Relaxed structures: Y2Al

Films of Y2Al with (001) faces were cut to different thicknesses. Each has the bulk's composition, and bare surfaces. The in-plane lattice was held at the bulk's, and all atoms relaxed.

Y2Al (Pnma), relaxed in PBEsol (VASP):
{"group": "Pnma", "cell": {"a": 6.49, "b": 5.061, "c": 9.37}, "sites": [["Al", "4c", 0.2086, 0.25, 0.1028], ["Y", "4c", 0.0269, 0.25, 0.7907], ["Y", "4c", 0.188, 0.25, 0.4266]]}

The (001) surface of Y2Al (Pnma), 4.7 Å film, relaxed in PBEsol (VASP):
6
Lattice="6.4903 0 0 0 5.061 0 0 0 16.3107" pbc="T T F"
Y 5.195 3.796 6.427
Al 1.899 3.796 7
Y 3.488 1.265 8.063
Y 0.243 1.265 8.247
Al 5.145 3.796 9.311
Y 1.949 3.796 9.884

The (001) surface of Y2Al (Pnma), 9.4 Å film, relaxed in PBEsol (VASP):
12
Lattice="6.4903 0 0 0 5.061 0 0 0 20.9959" pbc="T T F"
Y 5.138 3.796 6.586
Al 1.782 3.796 6.894
Y 3.309 1.265 7.846
Y 0.113 1.265 8.423
Al 5.146 3.796 9.576
Y 1.983 3.796 9.83
Y 4.507 1.265 11.166
Al 1.344 1.265 11.42
Y 6.377 3.796 12.573
Y 3.182 3.796 13.15
Al 4.708 1.265 14.102
Y 1.353 1.265 14.41

The (001) surface of Y2Al (Pnma), 14.1 Å film, relaxed in PBEsol (VASP):
18
Lattice="6.4903 0 0 0 5.061 0 0 0 25.6811" pbc="T T F"
Y 5.169 3.796 6.557
Al 1.833 3.796 6.907
Y 3.367 1.265 7.869
Y 0.15 1.265 8.434
Al 5.169 3.796 9.551
Y 2.055 3.796 9.837
Y 4.546 1.265 11.209
Al 1.398 1.265 11.425
Y 6.366 3.796 12.461
Y 3.121 3.796 13.22
Al 4.643 1.265 14.256
Y 1.301 1.265 14.472
Y 5.3 3.796 15.844
Al 1.923 3.796 16.13
Y 3.395 1.265 17.247
Y 0.122 1.265 17.812
Al 5.078 3.796 18.774
Y 1.924 3.796 19.125

The (001) surface of Y2Al (Pnma), 18.7 Å film, relaxed in PBEsol (VASP):
24
Lattice="6.4903 0 0 0 5.061 0 0 0 30.3664" pbc="T T F"
Y 5.195 3.796 6.556
Al 1.851 3.796 6.91
Y 3.379 1.265 7.864
Y 0.161 1.265 8.444
Al 5.167 3.796 9.54
Y 2.05 3.796 9.844
Y 4.534 1.265 11.194
Al 1.379 1.265 11.441
Y 6.337 3.796 12.47
Y 3.098 3.796 13.231
Al 4.609 1.265 14.245
Y 1.22 1.265 14.476
Y 5.27 3.796 15.89
Al 1.881 3.796 16.122
Y 3.392 1.265 17.135
Y 0.153 1.265 17.897
Al 5.111 3.796 18.925
Y 1.957 3.796 19.172
Y 4.44 1.265 20.523
Al 1.323 1.265 20.826
Y 6.33 3.796 21.922
Y 3.111 3.796 22.503
Al 4.64 1.265 23.456
Y 1.296 1.265 23.811
